Orthorhombic LuNi2In4 from first principles

The starting structure is that of CePd2In4 (Pnma), with Pd replaced by Ni, and Ce replaced by Lu.

Method
VASP relaxed the atoms and the lattice in PBE, with PBE PAW potentials (Ni_pv, In_d, Lu_3), a 520 eV cutoff, Gaussian smearing of 0.1 eV and 2×6×4 k-points along the computed cell's own vectors. The spins are collinear and spin–orbit coupling is left out, so no moment has an orbital part. An atom's moment is the part within a sphere round it, so the atoms' moments needn't add up to the cell's.

Computing times, on virtual CPUs of a shared server
Method | k-points | Work | Runs | Total CPU time
PBE (VASP) | 2×6×4 | 1 cell of 28 atoms, relaxed | 5 | 28 h
A total includes any relaxation, mostly from another method's geometry, and further runs for band edges, spin states, other properties or references, whose cells and meshes can differ.

The PBE formation energy is against the pure elements, each relaxed by the same method, and has no fitted corrections. In a test on known compounds, such values lay typically 0.05 eV per atom from measured enthalpies, and over 0.18 in one case of ten. It doesn't show whether the crystal is stable against other compounds.

Results
Net spin moment of the 28-atom cell: PBE gives 0.00 μB
Formation energy: PBE gives −0.261 eV/atom
Volume: PBE gives 19.78 Å³ per atom

In PBE the state given has no atom with a moment of 0.1 μB or more, and no gap or one of under 0.1 eV. Its spins started with sizes of 1.5 μB on Ni. The crystal was first relaxed from a start with parallel spins, and two other patterns of signs were then tried at that geometry. Both ended with much the same moments as the first. An order that wasn't tried may lie lower. The relaxation kept the symmetry of the atoms and their starting spins. Any distortions of under 0.02 Å were then averaged out.

Structure
The crystal is orthorhombic, Pnma (No. 62), with a = 17.970 Å, b = 4.299 Å, c = 7.171 Å. These and the sites are of the conventional cell, and the computed one has 28 atoms.

Element | Site | Position | Spin moment in PBE (μB)
Ni | 4c | 0.0456, 1/4, 0.2537 | 0.00
Ni | 4c | 0.2789, 1/4, 0.4442 | 0.00
In | 4c | 0.1925, 1/4, 0.7408 | 0.00
In | 4c | 0.4303, 1/4, 0.4925 | 0.00
In | 4c | 0.1867, 1/4, 0.1518 | 0.00
In | 4c | 0.0318, 1/4, 0.6383 | 0.00
Lu | 4c | 0.1431, 3/4, 0.4458 | 0.00